Hexagonal Ta2V3C5 from first principles

Ta2V3C5 was modelled from Ta2Nb3N5 (P-6m2; itself made from NbN by substitution) by replacing N by C, then replacing Nb by V.

Method
We optimised the atoms and lattice with plane-wave PBEsol in Quantum ESPRESSO, keeping the symmetry. For comparison we relaxed it with the machine-learned potential SevenNet-l3i5.

Computing times, on virtual CPUs of a shared server
Method | k-points | One run
PBEsol (Quantum ESPRESSO) | 12×12×2 | 91 s on 4 CPUs
SevenNet-l3i5 | n/a | under 1 s on 1 CPU
One run is the wall time to compute the 10-atom cell from scratch, at fixed geometry with those k-points, plus any analysis of its bands, orbitals and charges, which differs between methods.

The density of states is a broadened average over interpolated bands, and can be 20% or more from the value at the Fermi level itself. The formation energy's elemental references include diamond-cubic C.

Properties
Formation energy (eV/atom): PBEsol gives −0.153, SevenNet-l3i5 gives −0.222
Volume per atom (Å³): PBEsol gives 9.99, SevenNet-l3i5 gives 10.12
Bulk modulus (GPa): SevenNet-l3i5 gives 270
Density of states at E_F (states/eV per atom): PBEsol gives 0.96

It has no band gap in PBEsol.

Stability
At 0 K, SevenNet-l3i5 finds no imaginary vibration in a supercell of 40 atoms.

Structure
The crystal is hexagonal (P-6m2). Its primitive cell in extended XYZ format, in Å:
10
Lattice="2.9119 0 0 -1.456 2.5218 0 0 0 13.6022" pbc="T T T"
C 0 1.681 12.319
C 0 1.681 1.283
C 0 1.681 4.224
C 0 1.681 6.801
C 0 1.681 9.378
V 1.456 0.841 0
V 1.456 0.841 5.504
V 1.456 0.841 8.098
Ta 1.456 0.841 2.749
Ta 1.456 0.841 10.853